Computed properties of Y2ScGaO6 (R-3)

Y2ScGaO6 was derived from Y2ScAlO6 (R-3; itself made from LaAlO3 by substitution) by replacing Al by Ga.

How was it computed?
The geometry is from r2SCAN (VASP, 520 eV cutoff) under symmetry constraints. Single-point runs followed with G0W0@HSE06 (VASP). Values from PBEsol (VASP) follow a separate relaxation.

Computing times, on virtual CPUs of a shared AMD EPYC server
Method | k-points | One run
r2SCAN (VASP) | 6×6×6 | 4.4 min on 2 CPUs
PBEsol (VASP) | 6×6×6 | 3.1 min on 1 CPU
mBJ (VASP) | 6×6×6 | 4.6 min on 2 CPUs
B1WC (VASP) | 3×3×3 | 6.1 min on 8 CPUs
G0W0@HSE06 (VASP) | 3×3×3 | 22 min on 16 CPUs
G0W0+BSE (VASP) | 5×5×5 | 16 min on 16 CPUs
One run is the wall time to compute the 10-atom cell from scratch, at fixed geometry with those k-points, plus any analysis of its bands, orbitals and charges, which differs between methods. The time of a method with +BSE in its name includes its semilocal bands and screening, but not the run whose gap it borrows.

The G0W0@HSE06 gap is rough, as its basis and k-mesh aren't fully converged. Optical values are for the mean permittivity over polarisations, from direct transitions, broadened by 0.1 eV or more, and lack excitons, local fields and phonons. They have a k-mesh of their own (10×10×10), which can leave them a few per cent off. For G0W0@HSE06 they come from the transitions of r2SCAN, all moved by the difference between the direct gaps, which can jump by a few tenths of an eV where that gap changes its k-point or its bands. The onset of absorption is not the band gap. In tests on known crystals, it was typically 23% too low in PBEsol and 8% too low in r2SCAN. In tests on transparent crystals, the index at 589 nm was typically 11% too high in PBEsol and 6% too high in r2SCAN.

What does the calculation predict?
Property | r2SCAN | G0W0@HSE06 | PBEsol
Band gap (eV) | 5.17 | 6.79 | 4.54
Formation energy (eV/atom) | −3.405 | n/a | −3.194
Volume per atom (Å³) | 11.92 | n/a | 11.81
Onset of strong absorption (10 per μm), in eV | 5.71 | 7.28 | 5.11
Reflectance at 589 nm (%) | 12.4 | 10.5 | 14.5
Refractive index at 589 nm | 2.09 | 1.96 | 2.23

In r2SCAN the gap is nearly direct; the valence edge is mainly O p; the conduction edge is mainly Sc d and Y d. Excitons were added by the Bethe-Salpeter equation (G0W0+BSE, in VASP), on r2SCAN bands moved rigidly to the gap of G0W0@HSE06. In tests, such excitons' binding energies lay 10 to 90% above those of published calculations. The ions are held still. In a polar crystal their screening weakens the real binding, at times severalfold if it is well under 1 eV. The equation's k-mesh and limited bands can put its refractive index 5% off, or 10% near the absorption edge. Too narrow a borrowed gap puts the excitons too low by as much, and an index too high. In G0W0+BSE, the lowest direct exciton's binding energy is 0.80 eV, the lowest bright exciton's energy is 6.15 eV, the onset of strong absorption is 6.11 eV and the mean refractive index at 589 nm is 2.04. The binding energy counts from the smallest direct gap, and that exciton is dark or weak.

What is known of its stability?
At 0 K, the machine-learned potential SevenNet-l3i5+D3(BJ) finds no imaginary vibration in a supercell of 80 atoms.

Where are the atoms?
data_Y2ScGaO6
_symmetry_space_group_name_H-M 'R-3'
_symmetry_Int_Tables_number 148
_cell_length_a 5.558
_cell_length_b 5.558
_cell_length_c 13.363
_cell_angle_alpha 90
_cell_angle_beta 90
_cell_angle_gamma 120
loop_
_atom_site_label
_atom_site_fract_x
_atom_site_fract_y
_atom_site_fract_z
O1 0.2592 0.3121 0.0868
Ga1 0 0 0
Sc1 0 0 0.5
Y1 0 0 0.2298

Y has 6 O at 2.22 to 2.50 Å; Sc has 6 O at 2.09 Å; Ga has 6 O at 1.98 Å.